Relaxed structures: NaBr

Films of NaBr with (110) faces were cut to different thicknesses. Each has the bulk's composition, and bare surfaces. The in-plane lattice was held at the bulk's, and all atoms relaxed.

The (110) surface of NaBr (Fm-3m), 6.3 Å film, relaxed in PBEsol (Quantum ESPRESSO):
6
Lattice="4.1879 0 0 0 5.9226 0 0 0 17.1825" pbc="T T F"
Br 2.094 0 6.494
Na 2.094 2.961 6.643
Na 0 0 8.591
Br 0 2.961 8.591
Na 2.094 2.961 10.539
Br 2.094 0 10.689

The (110) surface of NaBr (Fm-3m), 10.5 Å film, relaxed in PBEsol (Quantum ESPRESSO):
10
Lattice="4.1879 0 0 0 5.9226 0 0 0 21.3649" pbc="T T F"
Br 2.094 0 6.466
Na 2.094 2.961 6.677
Na 0 0 8.491
Br 0 2.961 8.597
Br 2.094 0 10.682
Na 2.094 2.961 10.682
Br 0 2.961 12.768
Na 0 0 12.874
Na 2.094 2.961 14.688
Br 2.094 0 14.899
